Relaxed structures: Nb2AlC

One point defect at a time was put into Nb2AlC: Nb-on-Al antisite; Nb interstitial. The perfect cell has 32 atoms. Its lattice was held, and the atoms relaxed.

A neutral Nb-on-Al antisite in Nb2AlC (P63/mmc), 32-atom cell, relaxed in PBE (VASP):
{"group": "P-6m2", "cell": {"a": 6.232, "c": 13.931}, "sites": [["Al", "1e", "2/3", "1/3", 0], ["Al", "3j", 0.166, 0.332, 0], ["Al", "3k", 0.0112, 0.5056, 0.5], ["C", "2h", "1/3", "2/3", 0.2466], ["C", "6n", 0.3359, 0.168, 0.2484], ["Nb", "1b", 0, 0, 0.5], ["Nb", "2g", 0, 0, 0.1603], ["Nb", "2i", "2/3", "1/3", 0.3383], ["Nb", "6n", 0.1671, 0.3343, 0.3353], ["Nb", "6n", 0.5005, 0.0011, 0.1592]]}

A neutral Nb interstitial in Nb2AlC (P63/mmc), 32-atom cell, relaxed in PBE (VASP):
33
Lattice="6.2322 0 0 -3.1161 5.3972 0 0 0 13.9311" pbc="T T T"
C 4.619 2.645 0.046
C -0.06 5.383 0.032
C 3.069 5.365 0.02
C 1.529 2.687 0.052
Nb -0.047 1.759 1.264
Nb 3.066 1.765 1.263
Nb -1.614 4.47 1.257
Nb 1.515 4.478 1.267
Al 1.51 0.858 3.483
Al 4.629 0.883 3.483
Al -0.046 3.568 3.483
Al 3.059 3.569 3.483
Nb -0.047 1.759 5.701
Nb 3.066 1.765 5.703
Nb -1.614 4.47 5.709
Nb 1.515 4.478 5.699
C 4.619 2.645 6.92
C 1.529 2.687 6.913
C -0.06 5.383 6.933
C 3.069 5.365 6.946
Nb -0.044 3.567 8.086
Nb 4.616 0.847 8.199
Nb 1.502 0.909 8.199
Nb 3.088 3.564 8.2
Al 6.208 0.021 10.448
Al 3.09 1.737 10.448
Al -0.772 2.322 10.448
Nb 1.416 3.596 10.448
Al -0.807 4.813 10.448
Nb 4.616 0.847 12.697
Nb 1.502 0.909 12.698
Nb 3.088 3.564 12.697
Nb -0.044 3.567 12.811
